Trigonal HfTiMo2S4Te4 from first principles

This crystal was built from TiMoS2Te2 (P3m1; itself made from MoS2 by substitution) by replacing 50% of the Ti by Hf in an ordered pattern. Its cell repeats the parent's along one axis only, so it is a superlattice, whose gap and energy can be far from those of a well-mixed alloy.

The geometry is from PBE+D3(BJ) (GPAW, 550 eV cutoff) under symmetry constraints. Single-point runs followed with r2SCAN (VASP).

Computing times, on virtual CPUs of a shared server
Method | k-points | One run
PBE+D3(BJ) (GPAW) | 12×12×2 | 2.4 min on 8 CPUs
r2SCAN (VASP) | 12×12×2 | not given
One run is the wall time to compute the 12-atom cell from scratch, at fixed geometry with those k-points, plus any analysis of its bands, orbitals and charges, which differs between methods.

The density of states is a broadened average over interpolated bands, and can be 20% or more from the value at the Fermi level itself. The formation energy's elemental references include the S8 molecule.

data_HfTiMo2S4Te4
_symmetry_space_group_name_H-M 'P3m1'
_symmetry_Int_Tables_number 156
_cell_length_a 3.424
_cell_length_b 3.424
_cell_length_c 25.725
_cell_angle_alpha 90
_cell_angle_beta 90
_cell_angle_gamma 120
loop_
_atom_site_label
_atom_site_fract_x
_atom_site_fract_y
_atom_site_fract_z
S1 0.3333 0.6667 0.0508
S2 0.3333 0.6667 0.5576
S3 0 0 0.4476
S4 0 0 0.9406
Hf1 0 0 0.1092
Ti1 0 0 0.6093
Mo1 0.3333 0.6667 0.3918
Mo2 0.3333 0.6667 0.8848
Te1 0.3333 0.6667 0.1918
Te2 0.3333 0.6667 0.6855
Te3 0 0 0.3191
Te4 0 0 0.812

Property | Method and value
Formation energy (eV/atom) | PBE+D3(BJ) gives −0.778
Volume per atom (Å³) | PBE+D3(BJ) gives 21.76
Density of states within 0.4 eV of E_F (states/eV per atom) | PBE+D3(BJ) gives 0.43, r2SCAN gives 0.37

It has no band gap in PBE+D3(BJ).